Y2In3Ga3As8 (P3m1)

This crystal was derived from Sc2In3Ga3N8 (P3m1; itself made from InN by substitution) by replacing Sc by Y, then replacing N by As.

We optimised the atoms and lattice with plane-wave r2SCAN in our DFT code, keeping the symmetry. We then ran the hybrid HSE06 (VASP) on the result. For comparison we relaxed it with PBEsol (our DFT code).

Computing times, on virtual CPUs of a shared AMD EPYC server
Method | k-points | One run
r2SCAN (our DFT code) | 7×7×1 | 86 s on 1 CPU
PBEsol (our DFT code) | 7×7×1 | 50 s on 1 CPU
SCAN (VASP) | 7×7×1 | not given
mTASK (VASP) | 7×7×1 | not given
HSE06 (VASP) | 4×4×1 | not given
One run is the wall time to compute the 16-atom cell from scratch, at fixed geometry with those k-points, plus any analysis of its bands, orbitals and charges, which differs between methods.

A machine-learned potential finds that this structure, once disturbed, distorts and gains at least 72 meV per atom.

data_Y2In3Ga3As8
_symmetry_space_group_name_H-M 'P3m1'
_symmetry_Int_Tables_number 156
_cell_length_a 4.225
_cell_length_b 4.225
_cell_length_c 28.498
_cell_angle_alpha 90
_cell_angle_beta 90
_cell_angle_gamma 120
loop_
_atom_site_label
_atom_site_fract_x
_atom_site_fract_y
_atom_site_fract_z
As1 0.3333 0.6667 0.2204
As2 0 0 0.1076
As3 0.3333 0.6667 0.4722
As4 0 0 0.346
As5 0.3333 0.6667 0.6981
As6 0 0 0.5858
As7 0.3333 0.6667 0.9795
As8 0 0 0.838
Y1 0.3333 0.6667 0.8804
Y2 0 0 0.7401
Ga1 0.3333 0.6667 0.1339
Ga2 0.3333 0.6667 0.6123
Ga3 0 0 0.4987
In1 0 0 0.0144
In2 0.3333 0.6667 0.379
In3 0 0 0.2533

Property | Method and value
Band gap (eV) | r2SCAN gives 0.23, HSE06 gives 0.60, PBEsol gives 0.00
Formation energy (eV/atom) | r2SCAN gives −0.569, PBEsol gives −0.371
Volume per atom (Å³) | r2SCAN gives 27.54, PBEsol gives 27.15
Highest TO phonon at Γ (cm⁻¹) | r2SCAN gives 270, PBEsol gives 259

The r2SCAN gap is so narrow that the bands may be crossed or inverted. The tight-binding model GFN1-xTB has no result, as it failed a test of convergence.

At 0 K, r2SCAN finds a vibration that is very soft or unstable.